Relaxed structures: MgZnS2

Films of MgZnS2 with (001) faces were cut to different thicknesses. Each has the bulk's composition, and bare surfaces. Indices refer to the conventional cell of the ordered crystal (Pnma). The in-plane lattice was held at the bulk's, and all atoms relaxed.

MgZnS2 (Pnma), relaxed in HSE06:
{"group": "Pnma", "cell": {"a": 6.366, "b": 3.673, "c": 13.808}, "sites": [["Mg", "4c", 0.193, 0.25, 0.9289], ["S", "4c", 0.1798, 0.25, 0.325], ["S", "4c", 0.1983, 0.75, 0.0725], ["Zn", "4c", 0.1848, 0.75, 0.6704]]}

MgZnS2 (Pnma), relaxed in PBEsol:
{"group": "Pnma", "cell": {"a": 6.272, "b": 3.654, "c": 13.728}, "sites": [["Mg", "4c", 0.1964, 0.25, 0.9292], ["S", "4c", 0.1801, 0.25, 0.3234], ["S", "4c", 0.202, 0.75, 0.0722], ["Zn", "4c", 0.1852, 0.75, 0.6696]]}

MgZnS2 (Pnma), relaxed in r2SCAN:
{"group": "Pnma", "cell": {"a": 6.317, "b": 3.667, "c": 13.793}, "sites": [["Mg", "4c", 0.1943, 0.25, 0.9291], ["S", "4c", 0.1814, 0.25, 0.3239], ["S", "4c", 0.2014, 0.75, 0.0725], ["Zn", "4c", 0.1836, 0.75, 0.6701]]}

MgZnS2 (Pnma), relaxed in r2SCAN+D3(BJ)-ATM:
{"group": "Pnma", "cell": {"a": 6.262, "b": 3.652, "c": 13.771}, "sites": [["Mg", "4c", 0.1947, 0.25, 0.9295], ["S", "4c", 0.1847, 0.25, 0.3235], ["S", "4c", 0.2041, 0.75, 0.0717], ["Zn", "4c", 0.1819, 0.75, 0.6697]]}

The (001) surface of MgZnS2 (Pnma), 6.9 Å film, relaxed in HSE06:
8
Lattice="6.3646 0 0 0 3.6728 0 0 0 17.9212" pbc="T T F"
S 2.27 0.918 6.289
Zn 1.119 2.755 6.856
Mg 3.738 0.918 8.232
S 5.599 2.755 8.199
Mg 0.556 0.918 9.689
S 2.416 2.755 9.722
Zn 4.301 2.755 11.066
S 5.453 0.918 11.632

The (001) surface of MgZnS2 (Pnma), 6.9 Å film, relaxed in PBEsol:
8
Lattice="6.2721 0 0 0 3.6536 0 0 0 17.9212" pbc="T T F"
S 2.229 0.913 6.278
Zn 1.129 2.74 6.914
Mg 3.672 0.913 8.238
S 5.511 2.74 8.208
Mg 0.536 0.913 9.683
S 2.375 2.74 9.713
Zn 4.265 2.74 11.007
S 5.365 0.913 11.644

The (001) surface of MgZnS2 (Pnma), 6.9 Å film, relaxed in r2SCAN:
8
Lattice="6.317 0 0 0 3.6671 0 0 0 17.9212" pbc="T T F"
S 2.245 0.917 6.285
Zn 1.115 2.75 6.863
Mg 3.713 0.917 8.232
S 5.558 2.75 8.192
Mg 0.554 0.917 9.689
S 2.399 2.75 9.729
Zn 4.274 2.75 11.058
S 5.404 0.917 11.636

The (001) surface of MgZnS2 (Pnma), 6.9 Å film, relaxed in r2SCAN+D3(BJ)-ATM:
8
Lattice="6.262 0 0 0 3.6518 0 0 0 17.9212" pbc="T T F"
S 2.236 0.913 6.274
Zn 1.104 2.739 6.859
Mg 3.676 0.913 8.233
S 5.504 2.739 8.194
Mg 0.545 0.913 9.688
S 2.373 2.739 9.727
Zn 4.235 2.739 11.062
S 5.367 0.913 11.647

The (001) surface of MgZnS2 (Pnma), 13.7 Å film, relaxed in HSE06:
16
Lattice="6.3646 0 0 0 3.6728 0 0 0 24.7853" pbc="T T F"
S 1.772 0.918 6.359
Mg 3.951 0.918 7.154
Zn 1.192 2.755 7.616
S 5.19 2.755 7.981
S 1.992 2.755 9.882
Zn 4.299 2.755 10.146
Mg 1.201 0.918 11.312
S 5.073 0.918 11.448
S 1.292 2.755 13.338
Mg 5.164 2.755 13.473
Zn 2.066 0.918 14.639
S 4.372 0.918 14.903
S 1.174 0.918 16.804
Zn 5.172 0.918 17.17
Mg 2.414 2.755 17.631
S 4.593 2.755 18.427

The (001) surface of MgZnS2 (Pnma), 13.7 Å film, relaxed in PBEsol:
16
Lattice="6.2721 0 0 0 3.6536 0 0 0 24.7853" pbc="T T F"
S 1.692 0.913 6.358
Mg 3.828 0.913 7.277
Zn 1.159 2.74 7.614
S 5.124 2.74 8.055
S 1.962 2.74 9.853
Zn 4.239 2.74 10.183
Mg 1.201 0.913 11.312
S 4.971 0.913 11.479
S 1.301 2.74 13.306
Mg 5.071 2.74 13.474
Zn 2.033 0.913 14.602
S 4.31 0.913 14.932
S 1.149 0.913 16.731
Zn 5.114 0.913 17.171
Mg 2.445 2.74 17.508
S 4.58 2.74 18.428

The (001) surface of MgZnS2 (Pnma), 13.7 Å film, relaxed in r2SCAN:
16
Lattice="6.317 0 0 0 3.6671 0 0 0 24.7853" pbc="T T F"
S 1.737 0.917 6.368
Mg 3.917 0.917 7.166
Zn 1.183 2.75 7.624
S 5.156 2.75 8
S 1.969 2.75 9.875
Zn 4.261 2.75 10.146
Mg 1.202 0.917 11.323
S 5.017 0.917 11.445
S 1.3 2.75 13.34
Mg 5.115 2.75 13.462
Zn 2.056 0.917 14.639
S 4.348 0.917 14.91
S 1.161 0.917 16.785
Zn 5.134 0.917 17.161
Mg 2.4 2.75 17.619
S 4.58 2.75 18.417

The (001) surface of MgZnS2 (Pnma), 13.7 Å film, relaxed in r2SCAN+D3(BJ)-ATM:
16
Lattice="6.262 0 0 0 3.6518 0 0 0 24.7853" pbc="T T F"
S 1.708 0.913 6.357
Mg 3.88 0.913 7.166
Zn 1.17 2.739 7.626
S 5.104 2.739 8.019
S 1.934 2.739 9.872
Zn 4.214 2.739 10.157
Mg 1.194 0.913 11.33
S 4.957 0.913 11.461
S 1.306 2.739 13.324
Mg 5.068 2.739 13.455
Zn 2.048 0.913 14.628
S 4.328 0.913 14.913
S 1.158 0.913 16.767
Zn 5.092 0.913 17.16
Mg 2.382 2.739 17.62
S 4.554 2.739 18.429

The (001) surface of MgZnS2 (Pnma), 20.6 Å film, relaxed in HSE06:
24
Lattice="6.3646 0 0 0 3.6728 0 0 0 31.6493" pbc="T T F"
S 1.832 0.918 6.348
Mg 4.021 0.918 7.113
Zn 1.261 2.755 7.611
S 5.253 2.755 7.946
S 2.049 2.755 9.878
Zn 4.355 2.755 10.103
Mg 1.273 0.918 11.324
S 5.138 0.918 11.402
S 1.334 2.755 13.34
Mg 5.212 2.755 13.397
Zn 2.067 0.918 14.693
S 4.39 0.918 14.816
S 1.208 0.918 16.833
Zn 5.249 0.918 16.956
Mg 2.03 2.755 18.253
S 4.516 2.755 18.31
S 1.956 0.918 20.247
Mg 4.455 0.918 20.326
Zn 1.173 2.755 21.546
S 5.231 2.755 21.772
S 2.071 2.755 23.703
Zn 4.443 2.755 24.038
Mg 0.838 0.918 24.537
S 5.014 0.918 25.301

The (001) surface of MgZnS2 (Pnma), 20.6 Å film, relaxed in PBEsol:
24
Lattice="6.2721 0 0 0 3.6536 0 0 0 31.6493" pbc="T T F"
S 1.759 0.913 6.371
Mg 3.911 0.913 7.245
Zn 1.239 2.74 7.636
S 5.194 2.74 8.035
S 2.025 2.74 9.875
Zn 4.303 2.74 10.157
Mg 1.284 0.913 11.349
S 5.047 0.913 11.446
S 1.353 2.74 13.34
Mg 5.129 2.74 13.414
Zn 2.047 0.913 14.682
S 4.338 0.913 14.852
S 1.202 0.913 16.797
Zn 5.183 0.913 16.968
Mg 1.993 2.74 18.236
S 4.489 2.74 18.309
S 1.911 0.913 20.203
Mg 4.42 0.913 20.3
Zn 1.167 2.74 21.493
S 5.161 2.74 21.775
S 2.058 2.74 23.615
Zn 4.375 2.74 24.013
Mg 0.775 0.913 24.404
S 4.895 0.913 25.278

The (001) surface of MgZnS2 (Pnma), 20.6 Å film, relaxed in r2SCAN:
24
Lattice="6.317 0 0 0 3.6671 0 0 0 31.6493" pbc="T T F"
S 1.8 0.917 6.361
Mg 3.991 0.917 7.129
Zn 1.254 2.75 7.623
S 5.221 2.75 7.97
S 2.027 2.75 9.875
Zn 4.318 2.75 10.109
Mg 1.274 0.917 11.337
S 5.082 0.917 11.405
S 1.343 2.75 13.346
Mg 5.164 2.75 13.394
Zn 2.059 0.917 14.693
S 4.366 0.917 14.831
S 1.207 0.917 16.818
Zn 5.217 0.917 16.956
Mg 2.005 2.75 18.255
S 4.501 2.75 18.304
S 1.924 0.917 20.244
Mg 4.433 0.917 20.312
Zn 1.16 2.75 21.54
S 5.186 2.75 21.775
S 2.062 2.75 23.679
Zn 4.412 2.75 24.026
Mg 0.832 0.917 24.521
S 4.959 0.917 25.288

The (001) surface of MgZnS2 (Pnma), 20.6 Å film, relaxed in r2SCAN+D3(BJ)-ATM:
24
Lattice="6.262 0 0 0 3.6518 0 0 0 31.6493" pbc="T T F"
S 1.77 0.913 6.355
Mg 3.951 0.913 7.135
Zn 1.239 2.739 7.63
S 5.168 2.739 7.994
S 1.992 2.739 9.876
Zn 4.273 2.739 10.126
Mg 1.268 0.913 11.349
S 5.024 0.913 11.426
S 1.353 2.739 13.336
Mg 5.122 2.739 13.394
Zn 2.056 0.913 14.688
S 4.352 0.913 14.839
S 1.221 0.913 16.81
Zn 5.187 0.913 16.962
Mg 1.991 2.739 18.256
S 4.484 2.739 18.313
S 1.893 0.913 20.223
Mg 4.399 0.913 20.301
Zn 1.142 2.739 21.524
S 5.123 2.739 21.773
S 2.037 2.739 23.655
Zn 4.37 2.739 24.02
Mg 0.82 0.913 24.514
S 4.901 0.913 25.294
